Relaxed structures: Y4Sn3

One point defect at a time was put into Y4Sn3: Y vacancy; Sn-on-Y antisite. The perfect cell has 28 atoms. Its lattice was held, and the atoms relaxed.

Y4Sn3 (I-43d), relaxed in r2SCAN:
{"group": "I-43d", "cell": {"a": 9.301}, "sites": [["Sn", "12a", 0, 0.25, 0.375], ["Y", "16c", 0.0699, 0.0699, 0.0699]]}

Y4Sn3 (I-43d), relaxed in PBEsol:
{"group": "I-43d", "cell": {"a": 9.177}, "sites": [["Sn", "12a", 0, 0.25, 0.375], ["Y", "16c", 0.0708, 0.0708, 0.0708]]}

A neutral Y vacancy in Y4Sn3 (I-43d), 28-atom cell, relaxed in r2SCAN:
{"group": "R3", "cell": {"a": 13.153, "c": 16.109}, "sites": [["Sn", "9b", 0.1623, 0.4491, 0.701], ["Sn", "9b", 0.1639, 0.7048, 0.4564], ["Sn", "9b", 0.1646, 0.4559, 0.207], ["Sn", "9b", 0.1754, 0.7158, 0.9649], ["Y", "3a", 0, 0, 0.4288], ["Y", "3a", 0, 0, 0.6782], ["Y", "3a", 0, 0, 0.931], ["Y", "9b", 0.0455, 0.4512, 0.5231], ["Y", "9b", 0.0468, 0.456, 0.0243], ["Y", "9b", 0.0477, 0.6006, 0.2698], ["Y", "9b", 0.0665, 0.8066, 0.1143]]}

A neutral Y vacancy in Y4Sn3 (I-43d), 28-atom cell, relaxed in PBEsol:
{"group": "R3", "cell": {"a": 12.979, "c": 15.896}, "sites": [["Sn", "9b", 0.1627, 0.4486, 0.7007], ["Sn", "9b", 0.1634, 0.7044, 0.4564], ["Sn", "9b", 0.1634, 0.4558, 0.2076], ["Sn", "9b", 0.1781, 0.7156, 0.9643], ["Y", "3a", 0, 0, 0.4307], ["Y", "3a", 0, 0, 0.6773], ["Y", "3a", 0, 0, 0.9292], ["Y", "9b", 0.0458, 0.4508, 0.5233], ["Y", "9b", 0.047, 0.4557, 0.0252], ["Y", "9b", 0.0484, 0.6032, 0.2698], ["Y", "9b", 0.0671, 0.8064, 0.114]]}

A neutral Sn-on-Y antisite in Y4Sn3 (I-43d), 28-atom cell, relaxed in r2SCAN:
{"group": "R3", "cell": {"a": 13.153, "c": 16.109}, "sites": [["Sn", "3a", 0, 0, 0.197], ["Sn", "9b", 0.1606, 0.4489, 0.7005], ["Sn", "9b", 0.1652, 0.7063, 0.4567], ["Sn", "9b", 0.1656, 0.4555, 0.2065], ["Sn", "9b", 0.1685, 0.7145, 0.9641], ["Y", "3a", 0, 0, 0.4325], ["Y", "3a", 0, 0, 0.679], ["Y", "3a", 0, 0, 0.9314], ["Y", "9b", 0.0471, 0.4555, 0.023], ["Y", "9b", 0.048, 0.598, 0.2699], ["Y", "9b", 0.0484, 0.4521, 0.5212], ["Y", "9b", 0.0674, 0.8017, 0.1115]]}

A neutral Sn-on-Y antisite in Y4Sn3 (I-43d), 28-atom cell, relaxed in PBEsol:
{"group": "R3", "cell": {"a": 12.979, "c": 15.896}, "sites": [["Sn", "3a", 0, 0, 0.1771], ["Sn", "9b", 0.1612, 0.4496, 0.7023], ["Sn", "9b", 0.165, 0.4566, 0.2082], ["Sn", "9b", 0.1655, 0.7069, 0.458], ["Sn", "9b", 0.1712, 0.7121, 0.9618], ["Y", "3a", 0, 0, 0.4319], ["Y", "3a", 0, 0, 0.6792], ["Y", "3a", 0, 0, 0.9316], ["Y", "9b", 0.0473, 0.4548, 0.0247], ["Y", "9b", 0.0484, 0.5998, 0.2718], ["Y", "9b", 0.0487, 0.4525, 0.5229], ["Y", "9b", 0.0606, 0.5972, 0.7771]]}
